Crystal record: HfZrSn2O8 (P422)

This crystal was derived from HfZrTi2O8 (P222; itself made from ZrO2 by substitution) by replacing Ti by Sn.

Method
Structure relaxed by PBEsol in the program VASP. Also run on that structure: r2SCAN (VASP). Relaxed separately: the machine-learned potential PET-OMat-S.

Computing times, on virtual CPUs of a shared server
Method | k-points | One run
PBEsol (VASP) | 6×6×6 | 2.7 min on 2 CPUs
r2SCAN (VASP) | 6×6×6 | 4.6 min on 2 CPUs
PET-OMat-S | n/a | under 1 s on 1 CPU
One run is the wall time to compute the 12-atom cell from scratch, at fixed geometry with those k-points, plus any analysis of its bands, orbitals and charges, which differs between methods.

A machine-learned potential finds that this structure, once disturbed, distorts and gains at least 69 meV per atom.

Structure
data_HfZrSn2O8
_symmetry_space_group_name_H-M 'P422'
_symmetry_Int_Tables_number 89
_cell_length_a 5.153
_cell_length_b 5.153
_cell_length_c 5.027
_cell_angle_alpha 90
_cell_angle_beta 90
_cell_angle_gamma 90
loop_
_atom_site_label
_atom_site_fract_x
_atom_site_fract_y
_atom_site_fract_z
O1 0.2054 0.2919 0.2625
Sn1 0 0.5 0
Zr1 0.5 0.5 0.5
Hf1 0 0 0.5

Hf has 8 O at 2.19 Å; Zr has 8 O at 2.21 Å; Sn has 8 O at 2.00 to 2.51 Å.

Properties
Band gap (eV): PBEsol gives 2.90, r2SCAN gives 3.56
Formation energy (eV/atom): PBEsol gives −2.622
Volume per atom (Å³): PBEsol gives 11.12, PET-OMat-S gives 11.50
Harmonic-mean electron mass (m_e): PBEsol gives 0.441, r2SCAN gives 0.472

In PBEsol the gap is nearly direct; the valence edge is mainly O p.

Stability
At 0 K, PET-OMat-S finds it unstable, with imaginary vibration at the zone centre (down to 54i cm⁻¹).